Relaxed structures: Zr3TaTe8

Sheets with different numbers of (100) layers were taken from layered Zr3TaTe8, stacked as in the bulk. Indices refer to the conventional cell of the ordered crystal (P2/m). On the hexagonal axes of the simpler crystal in which Zr and Ta aren't told apart, (100) is of the type {0001}. Each sheet stands free in vacuum, and its atoms and in-plane lattice relaxed.

Zr3TaTe8 (P2/m), relaxed in PBE+D3(BJ) (GPAW):
{"group": "P2/m", "cell": {"a": 6.528, "b": 3.805, "c": 13.159, "beta": 90.07}, "sites": [["Ta", "1c", 0, 0, 0.5], ["Te", "2m", 0.2796, 0, 0.8312], ["Te", "2m", 0.2827, 0, 0.3388], ["Te", "2n", 0.2747, 0.5, 0.5781], ["Te", "2n", 0.2818, 0.5, 0.0855], ["Zr", "1a", 0, 0, 0], ["Zr", "2n", 0.0019, 0.5, 0.2544]]}

A sheet of Zr3TaTe8 (P2/m), 1 layer, relaxed in PBE+D3(BJ) (GPAW):
12
Lattice="13.2384 0 0 0 3.8253 0 0 0 16.691" pbc="T T F"
Te 2.223 0 6.489
Te 8.768 0 6.529
Te 12.108 1.913 6.495
Te 5.592 1.913 6.562
Zr 0 0 8.345
Ta 6.619 0 8.345
Zr 3.322 1.913 8.339
Zr 9.916 1.913 8.352
Te 7.647 1.913 10.129
Te 4.471 0 10.162
Te 11.015 0 10.202
Te 1.131 1.913 10.196

A sheet of Zr3TaTe8 (P2/m), 2 layers, relaxed in PBE+D3(BJ) (GPAW):
24
Lattice="13.1857 0 0 0 3.8136 0 0 0 23.2186" pbc="T T F"
Te 2.233 0 6.466
Te 8.716 0 6.499
Te 12.052 1.907 6.452
Te 5.58 1.907 6.556
Zr 13.18 0 8.307
Zr 3.322 1.907 8.334
Zr 9.857 1.907 8.326
Ta 6.592 0 8.363
Te 7.633 1.907 10.134
Te 4.447 0 10.161
Te 10.975 0 10.157
Te 1.111 1.907 10.151
Te 2.202 0 13.061
Te 8.73 0 13.058
Te 5.544 1.907 13.085
Te 12.066 1.907 13.067
Ta 6.585 0 14.855
Zr 13.183 0 14.911
Zr 3.32 1.907 14.893
Zr 9.855 1.907 14.885
Te 4.461 0 16.719
Te 7.597 1.907 16.663
Te 10.944 0 16.752
Te 1.125 1.907 16.766
